Relaxed structures: Sn5Si2C

Hydrostatic pressure was applied to Sn5Si2C. The atoms and the lattice relaxed at each pressure.

Sn5Si2C (P3m1), relaxed in optB86b-vdW (VASP):
{"group": "P3m1", "cell": {"a": 4.181, "c": 14.019}, "sites": [["C", "1a", 0, 0, 0.5744], ["Si", "1a", 0, 0, 0.0997], ["Si", "1a", 0, 0, 0.4392], ["Sn", "1a", 0, 0, 0.9151], ["Sn", "1b", "1/3", "2/3", 0.1664], ["Sn", "1b", "1/3", "2/3", 0.3696], ["Sn", "1c", "2/3", "1/3", 0.6153], ["Sn", "1c", "2/3", "1/3", 0.8203]]}

Sn5Si2C (P3m1), relaxed in r2SCAN+SOC (our DFT code):
{"group": "P3m1", "cell": {"a": 4.17, "c": 13.905}, "sites": [["C", "1a", 0, 0, 0.574], ["Si", "1a", 0, 0, 0.0996], ["Si", "1a", 0, 0, 0.4379], ["Sn", "1a", 0, 0, 0.9146], ["Sn", "1b", "1/3", "2/3", 0.1654], ["Sn", "1b", "1/3", "2/3", 0.3693], ["Sn", "1c", "2/3", "1/3", 0.617], ["Sn", "1c", "2/3", "1/3", 0.8221]]}

Sn5Si2C (P3m1), relaxed in TM (VASP):
{"group": "P3m1", "cell": {"a": 4.114, "c": 13.884}, "sites": [["C", "1a", 0, 0, 0.5756], ["Si", "1a", 0, 0, 0.1002], ["Si", "1a", 0, 0, 0.4394], ["Sn", "1a", 0, 0, 0.9165], ["Sn", "1b", "1/3", "2/3", 0.1673], ["Sn", "1b", "1/3", "2/3", 0.3702], ["Sn", "1c", "2/3", "1/3", 0.6131], ["Sn", "1c", "2/3", "1/3", 0.8177]]}

Sn5Si2C (P3m1), at 2 GPa, relaxed in r2SCAN (our DFT code):
{"group": "P3m1", "cell": {"a": 4.123, "c": 13.792}, "sites": [["C", "1a", 0, 0, 0.5748], ["Si", "1a", 0, 0, 0.0996], ["Si", "1a", 0, 0, 0.4379], ["Sn", "1a", 0, 0, 0.9149], ["Sn", "1b", "1/3", "2/3", 0.1658], ["Sn", "1b", "1/3", "2/3", 0.369], ["Sn", "1c", "2/3", "1/3", 0.6169], ["Sn", "1c", "2/3", "1/3", 0.8212]]}

Sn5Si2C (P3m1), at 2 GPa, relaxed in PBEsol (our DFT code):
{"group": "P3m1", "cell": {"a": 4.089, "c": 13.786}, "sites": [["C", "1a", 0, 0, 0.5758], ["Si", "1a", 0, 0, 0.0998], ["Si", "1a", 0, 0, 0.4391], ["Sn", "1a", 0, 0, 0.9159], ["Sn", "1b", "1/3", "2/3", 0.1671], ["Sn", "1b", "1/3", "2/3", 0.3694], ["Sn", "1c", "2/3", "1/3", 0.6144], ["Sn", "1c", "2/3", "1/3", 0.8185]]}

Sn5Si2C (P3m1), at 2 GPa, relaxed in optB86b-vdW (VASP):
{"group": "P3m1", "cell": {"a": 4.127, "c": 13.897}, "sites": [["C", "1a", 0, 0, 0.5754], ["Si", "1a", 0, 0, 0.0997], ["Si", "1a", 0, 0, 0.4393], ["Sn", "1a", 0, 0, 0.9155], ["Sn", "1b", "1/3", "2/3", 0.167], ["Sn", "1b", "1/3", "2/3", 0.3693], ["Sn", "1c", "2/3", "1/3", 0.615], ["Sn", "1c", "2/3", "1/3", 0.8189]]}

Sn5Si2C (P3m1), at 2 GPa, relaxed in r2SCAN+SOC (our DFT code):
{"group": "P3m1", "cell": {"a": 4.121, "c": 13.791}, "sites": [["C", "1a", 0, 0, 0.5748], ["Si", "1a", 0, 0, 0.0996], ["Si", "1a", 0, 0, 0.438], ["Sn", "1a", 0, 0, 0.9149], ["Sn", "1b", "1/3", "2/3", 0.1658], ["Sn", "1b", "1/3", "2/3", 0.369], ["Sn", "1c", "2/3", "1/3", 0.6168], ["Sn", "1c", "2/3", "1/3", 0.821]]}

Sn5Si2C (P3m1), at 2 GPa, relaxed in TM (VASP):
{"group": "P3m1", "cell": {"a": 4.067, "c": 13.788}, "sites": [["C", "1a", 0, 0, 0.5764], ["Si", "1a", 0, 0, 0.1001], ["Si", "1a", 0, 0, 0.4397], ["Sn", "1a", 0, 0, 0.917], ["Sn", "1b", "1/3", "2/3", 0.1679], ["Sn", "1b", "1/3", "2/3", 0.3698], ["Sn", "1c", "2/3", "1/3", 0.6124], ["Sn", "1c", "2/3", "1/3", 0.8168]]}

Sn5Si2C (P3m1), at 2 GPa, relaxed in HSE06 (our DFT code):
{"group": "P3m1", "cell": {"a": 4.107, "c": 13.784}, "sites": [["C", "1a", 0, 0, 0.5755], ["Si", "1a", 0, 0, 0.1], ["Si", "1a", 0, 0, 0.4384], ["Sn", "1a", 0, 0, 0.9155], ["Sn", "1b", "1/3", "2/3", 0.1668], ["Sn", "1b", "1/3", "2/3", 0.3697], ["Sn", "1c", "2/3", "1/3", 0.6147], ["Sn", "1c", "2/3", "1/3", 0.8194]]}

Sn5Si2C (P3m1), at 4 GPa, relaxed in r2SCAN (our DFT code):
{"group": "P3m1", "cell": {"a": 4.08, "c": 13.696}, "sites": [["C", "1a", 0, 0, 0.5755], ["Si", "1a", 0, 0, 0.0995], ["Si", "1a", 0, 0, 0.438], ["Sn", "1a", 0, 0, 0.9152], ["Sn", "1b", "1/3", "2/3", 0.1662], ["Sn", "1b", "1/3", "2/3", 0.3687], ["Sn", "1c", "2/3", "1/3", 0.6167], ["Sn", "1c", "2/3", "1/3", 0.8202]]}

Sn5Si2C (P3m1), at 4 GPa, relaxed in PBEsol (our DFT code):
{"group": "P3m1", "cell": {"a": 4.044, "c": 13.697}, "sites": [["C", "1a", 0, 0, 0.5766], ["Si", "1a", 0, 0, 0.0997], ["Si", "1a", 0, 0, 0.4394], ["Sn", "1a", 0, 0, 0.9163], ["Sn", "1b", "1/3", "2/3", 0.1677], ["Sn", "1b", "1/3", "2/3", 0.3691], ["Sn", "1c", "2/3", "1/3", 0.6139], ["Sn", "1c", "2/3", "1/3", 0.8172]]}

Sn5Si2C (P3m1), at 4 GPa, relaxed in optB86b-vdW (VASP):
{"group": "P3m1", "cell": {"a": 4.08, "c": 13.795}, "sites": [["C", "1a", 0, 0, 0.5762], ["Si", "1a", 0, 0, 0.0995], ["Si", "1a", 0, 0, 0.4396], ["Sn", "1a", 0, 0, 0.9158], ["Sn", "1b", "1/3", "2/3", 0.1676], ["Sn", "1b", "1/3", "2/3", 0.3691], ["Sn", "1c", "2/3", "1/3", 0.6145], ["Sn", "1c", "2/3", "1/3", 0.8177]]}

Sn5Si2C (P3m1), at 4 GPa, relaxed in r2SCAN+SOC (our DFT code):
{"group": "P3m1", "cell": {"a": 4.078, "c": 13.695}, "sites": [["C", "1a", 0, 0, 0.5755], ["Si", "1a", 0, 0, 0.0995], ["Si", "1a", 0, 0, 0.4382], ["Sn", "1a", 0, 0, 0.9153], ["Sn", "1b", "1/3", "2/3", 0.1662], ["Sn", "1b", "1/3", "2/3", 0.3687], ["Sn", "1c", "2/3", "1/3", 0.6166], ["Sn", "1c", "2/3", "1/3", 0.82]]}

Sn5Si2C (P3m1), at 4 GPa, relaxed in TM (VASP):
{"group": "P3m1", "cell": {"a": 4.022, "c": 13.721}, "sites": [["C", "1a", 0, 0, 0.5775], ["Si", "1a", 0, 0, 0.0996], ["Si", "1a", 0, 0, 0.4405], ["Sn", "1a", 0, 0, 0.9171], ["Sn", "1b", "1/3", "2/3", 0.1686], ["Sn", "1b", "1/3", "2/3", 0.37], ["Sn", "1c", "2/3", "1/3", 0.6121], ["Sn", "1c", "2/3", "1/3", 0.8147]]}

Sn5Si2C (P3m1), at 4 GPa, relaxed in HSE06 (our DFT code):
{"group": "P3m1", "cell": {"a": 4.064, "c": 13.694}, "sites": [["C", "1a", 0, 0, 0.5762], ["Si", "1a", 0, 0, 0.0999], ["Si", "1a", 0, 0, 0.4386], ["Sn", "1a", 0, 0, 0.9158], ["Sn", "1b", "1/3", "2/3", 0.1673], ["Sn", "1b", "1/3", "2/3", 0.3694], ["Sn", "1c", "2/3", "1/3", 0.6144], ["Sn", "1c", "2/3", "1/3", 0.8184]]}

Sn5Si2C (P3m1), at 8 GPa, relaxed in r2SCAN (our DFT code):
{"group": "P3m1", "cell": {"a": 4.005, "c": 13.547}, "sites": [["C", "1a", 0, 0, 0.5767], ["Si", "1a", 0, 0, 0.0993], ["Si", "1a", 0, 0, 0.4386], ["Sn", "1a", 0, 0, 0.9159], ["Sn", "1b", "1/3", "2/3", 0.1671], ["Sn", "1b", "1/3", "2/3", 0.3682], ["Sn", "1c", "2/3", "1/3", 0.616], ["Sn", "1c", "2/3", "1/3", 0.8183]]}

Sn5Si2C (P3m1), at 8 GPa, relaxed in PBEsol (our DFT code):
{"group": "P3m1", "cell": {"a": 3.966, "c": 13.552}, "sites": [["C", "1a", 0, 0, 0.5781], ["Si", "1a", 0, 0, 0.0994], ["Si", "1a", 0, 0, 0.4402], ["Sn", "1a", 0, 0, 0.9169], ["Sn", "1b", "1/3", "2/3", 0.1689], ["Sn", "1b", "1/3", "2/3", 0.3688], ["Sn", "1c", "2/3", "1/3", 0.6128], ["Sn", "1c", "2/3", "1/3", 0.8148]]}

Sn5Si2C (P3m1), at 8 GPa, relaxed in optB86b-vdW (VASP):
{"group": "P3m1", "cell": {"a": 4.0, "c": 13.643}, "sites": [["C", "1a", 0, 0, 0.5777], ["Si", "1a", 0, 0, 0.0992], ["Si", "1a", 0, 0, 0.4403], ["Sn", "1a", 0, 0, 0.9164], ["Sn", "1b", "1/3", "2/3", 0.1687], ["Sn", "1b", "1/3", "2/3", 0.3687], ["Sn", "1c", "2/3", "1/3", 0.6136], ["Sn", "1c", "2/3", "1/3", 0.8153]]}

Sn5Si2C (P3m1), at 8 GPa, relaxed in r2SCAN+SOC (our DFT code):
{"group": "P3m1", "cell": {"a": 4.004, "c": 13.542}, "sites": [["C", "1a", 0, 0, 0.5768], ["Si", "1a", 0, 0, 0.0993], ["Si", "1a", 0, 0, 0.4387], ["Sn", "1a", 0, 0, 0.9159], ["Sn", "1b", "1/3", "2/3", 0.1671], ["Sn", "1b", "1/3", "2/3", 0.3682], ["Sn", "1c", "2/3", "1/3", 0.6159], ["Sn", "1c", "2/3", "1/3", 0.8182]]}

Sn5Si2C (P3m1), at 8 GPa, relaxed in TM (VASP):
{"group": "P3m1", "cell": {"a": 3.949, "c": 13.588}, "sites": [["C", "1a", 0, 0, 0.5787], ["Si", "1a", 0, 0, 0.0994], ["Si", "1a", 0, 0, 0.4412], ["Sn", "1a", 0, 0, 0.9179], ["Sn", "1b", "1/3", "2/3", 0.17], ["Sn", "1b", "1/3", "2/3", 0.3692], ["Sn", "1c", "2/3", "1/3", 0.6107], ["Sn", "1c", "2/3", "1/3", 0.8128]]}

Sn5Si2C (P3m1), at 8 GPa, relaxed in HSE06 (our DFT code):
{"group": "P3m1", "cell": {"a": 3.994, "c": 13.539}, "sites": [["C", "1a", 0, 0, 0.5774], ["Si", "1a", 0, 0, 0.0996], ["Si", "1a", 0, 0, 0.4391], ["Sn", "1a", 0, 0, 0.9162], ["Sn", "1b", "1/3", "2/3", 0.1679], ["Sn", "1b", "1/3", "2/3", 0.3688], ["Sn", "1c", "2/3", "1/3", 0.6141], ["Sn", "1c", "2/3", "1/3", 0.8169]]}
